Relaxed structures: Ga4AlP5

Biaxial strain was applied to Ga4AlP5 in the (0001) plane. Positive strain is tensile. Indices refer to the conventional cell of the ordered crystal (R3m). On the cubic axes of the simpler crystal in which Al and Ga aren't told apart, (0001) is of the type {111}. The atoms and the rest of the lattice relaxed, so that the only stress is the imposed one.

Ga4AlP5 (R3m), +0.8% biaxial strain in the (0001) plane, relaxed in r2SCAN (VASP):
{"group": "R3m", "cell": {"a": 3.885, "c": 47.076}, "sites": [["Al", "3a", 0, 0, 0.6001], ["Ga", "3a", 0, 0, 0.0002], ["Ga", "3a", 0, 0, 0.2], ["Ga", "3a", 0, 0, 0.4001], ["Ga", "3a", 0, 0, 0.8001], ["P", "3a", 0, 0, 0.1498], ["P", "3a", 0, 0, 0.35], ["P", "3a", 0, 0, 0.5499], ["P", "3a", 0, 0, 0.7499], ["P", "3a", 0, 0, 0.9499]]}

Ga4AlP5 (R3m), +0.8% biaxial strain in the (0001) plane, relaxed in PBEsol (VASP):
{"group": "R3m", "cell": {"a": 3.88, "c": 46.956}, "sites": [["Al", "3a", 0, 0, 0.3999], ["Ga", "3a", 0, 0, 0.1999], ["Ga", "3a", 0, 0, 0.5998], ["Ga", "3a", 0, 0, 0.8001], ["Ga", "3a", 0, 0, 0.9997], ["P", "3a", 0, 0, 0.05], ["P", "3a", 0, 0, 0.2501], ["P", "3a", 0, 0, 0.4503], ["P", "3a", 0, 0, 0.65], ["P", "3a", 0, 0, 0.8502]]}

Ga4AlP5 (R3m), +1.6% biaxial strain in the (0001) plane, relaxed in r2SCAN (VASP):
{"group": "R3m", "cell": {"a": 3.915, "c": 46.921}, "sites": [["Al", "3a", 0, 0, 0.3997], ["Ga", "3a", 0, 0, 0.1998], ["Ga", "3a", 0, 0, 0.5998], ["Ga", "3a", 0, 0, 0.7999], ["Ga", "3a", 0, 0, 0.9998], ["P", "3a", 0, 0, 0.0503], ["P", "3a", 0, 0, 0.2502], ["P", "3a", 0, 0, 0.4502], ["P", "3a", 0, 0, 0.6501], ["P", "3a", 0, 0, 0.8502]]}

Ga4AlP5 (R3m), +1.6% biaxial strain in the (0001) plane, relaxed in PBEsol (VASP):
{"group": "R3m", "cell": {"a": 3.911, "c": 46.784}, "sites": [["Al", "3a", 0, 0, 0.3997], ["Ga", "3a", 0, 0, 0.1998], ["Ga", "3a", 0, 0, 0.5997], ["Ga", "3a", 0, 0, 0.8], ["Ga", "3a", 0, 0, 0.9996], ["P", "3a", 0, 0, 0.0502], ["P", "3a", 0, 0, 0.2502], ["P", "3a", 0, 0, 0.4503], ["P", "3a", 0, 0, 0.6501], ["P", "3a", 0, 0, 0.8503]]}

Ga4AlP5 (R3m), +2.4% biaxial strain in the (0001) plane, relaxed in r2SCAN (VASP):
{"group": "R3m", "cell": {"a": 3.946, "c": 46.773}, "sites": [["Al", "3a", 0, 0, 0.3997], ["Ga", "3a", 0, 0, 0.1997], ["Ga", "3a", 0, 0, 0.5997], ["Ga", "3a", 0, 0, 0.7998], ["Ga", "3a", 0, 0, 0.9997], ["P", "3a", 0, 0, 0.0504], ["P", "3a", 0, 0, 0.2503], ["P", "3a", 0, 0, 0.4503], ["P", "3a", 0, 0, 0.6502], ["P", "3a", 0, 0, 0.8503]]}

Ga4AlP5 (R3m), +2.4% biaxial strain in the (0001) plane, relaxed in PBEsol (VASP):
{"group": "R3m", "cell": {"a": 3.942, "c": 46.62}, "sites": [["Al", "3a", 0, 0, 0.3996], ["Ga", "3a", 0, 0, 0.1997], ["Ga", "3a", 0, 0, 0.5996], ["Ga", "3a", 0, 0, 0.7998], ["Ga", "3a", 0, 0, 0.9996], ["P", "3a", 0, 0, 0.0503], ["P", "3a", 0, 0, 0.2503], ["P", "3a", 0, 0, 0.4504], ["P", "3a", 0, 0, 0.6502], ["P", "3a", 0, 0, 0.8504]]}

Ga4AlP5 (R3m), +2.4% biaxial strain in the (0001) plane, other dimensions held, relaxed in r2SCAN (VASP):
{"group": "R3m", "cell": {"a": 3.946, "c": 47.246}, "sites": [["Al", "3a", 0, 0, 0.3998], ["Ga", "3a", 0, 0, 0.1998], ["Ga", "3a", 0, 0, 0.5998], ["Ga", "3a", 0, 0, 0.7999], ["Ga", "3a", 0, 0, 0.9998], ["P", "3a", 0, 0, 0.0503], ["P", "3a", 0, 0, 0.2502], ["P", "3a", 0, 0, 0.4502], ["P", "3a", 0, 0, 0.6501], ["P", "3a", 0, 0, 0.8502]]}

Ga4AlP5 (R3m), +2.4% biaxial strain in the (0001) plane, other dimensions held, relaxed in PBEsol (VASP):
{"group": "R3m", "cell": {"a": 3.942, "c": 47.134}, "sites": [["Al", "3a", 0, 0, 0.3998], ["Ga", "3a", 0, 0, 0.1998], ["Ga", "3a", 0, 0, 0.5997], ["Ga", "3a", 0, 0, 0.8], ["Ga", "3a", 0, 0, 0.9997], ["P", "3a", 0, 0, 0.0502], ["P", "3a", 0, 0, 0.2502], ["P", "3a", 0, 0, 0.4503], ["P", "3a", 0, 0, 0.6501], ["P", "3a", 0, 0, 0.8503]]}
